Pt2CuGe (Cmmm)

This crystal was modelled from Pt2CuGa (Cmmm) by replacing Ga by Ge.

Method
Structure relaxed by PBEsol in our DFT code. Relaxed separately: r2SCAN (our DFT code).

Computing times, on virtual CPUs of a shared AMD EPYC server
Method | k-points | One run
PBEsol (our DFT code) | 8×8×13 | 38 s on 1 CPU
r2SCAN (our DFT code) | 8×8×13 | 23 s on 1 CPU
HSE06 (our DFT code) | 7×7×11 | 28 s on 4 CPUs
One run is the wall time to compute the 4-atom cell from scratch, at fixed geometry with those k-points, plus any analysis of its bands, orbitals and charges, which differs between methods.

A machine-learned potential finds that this structure, once disturbed, distorts and gains at least 42 meV per atom. The plasma energy is the unscreened one, from the bands' slopes on the Fermi surface, which was sampled on a fine grid of its own, and not on the k-mesh. It is not the plasmon's energy, which is shifted by transitions between bands. Among metals that have been measured, Drude fits to optical data mostly come within 10% of such values for simple and noble metals. They are up to about 40% lower for transition metals and their compounds, and lower still for strongly correlated ones. The mean over directions is a root mean square. Spin-orbit coupling can matter with Pt: in tests on metals with 5d elements, it lowered the plasma energy by 5% typically and 17% at most. The product ρλ of resistivity and mean free path follows from the Fermi surface alone, which was sampled on a fine grid of its own, and not on the k-mesh. It assumes one mean free path λ for all electrons, and gives neither ρ nor λ by itself. The smaller it is, the less resistivity a thin film's or wire's surfaces add. As a guide to real films it is rough: among metals that have been measured, fits to resistivity against thickness match it for some, and are larger for most, at times tenfold. The mean over directions is a harmonic one. Spin-orbit coupling can matter with Pt: in tests on W and Pt, it raised ρλ by 10 to 25%.

Structure
The crystal is orthorhombic, Cmmm (No. 65), with a = 5.567 Å, b = 7.037 Å, c = 2.881 Å. Its sites are Cu 2c (0, 1/2, 1/2); Ge 2d (0, 0, 1/2); Pt 4e (1/4, 1/4, 0).

Properties
Formation energy (eV/atom): PBEsol gives −0.230, r2SCAN gives −0.198
Volume per atom (Å³): PBEsol gives 14.11, r2SCAN gives 14.29
Drude plasma energy (mean over directions), in eV: PBEsol gives 5.28, r2SCAN gives 5.40
Resistivity times mean free path, ρλ (mean over directions), in 10⁻¹⁶ Ω m²: PBEsol gives 11.3, r2SCAN gives 11.4

It has no band gap in PBEsol. It has none in HSE06 either. OptPBE-vdW in the program VASP has no result, as it relaxes the crystal to another structure. OptB86b-vdW in the program VASP has no result, as its relaxation didn't settle in 14 steps.

Stability
At 0 K, PBEsol finds it unstable, with imaginary vibration at the zone centre (down to 70i cm⁻¹).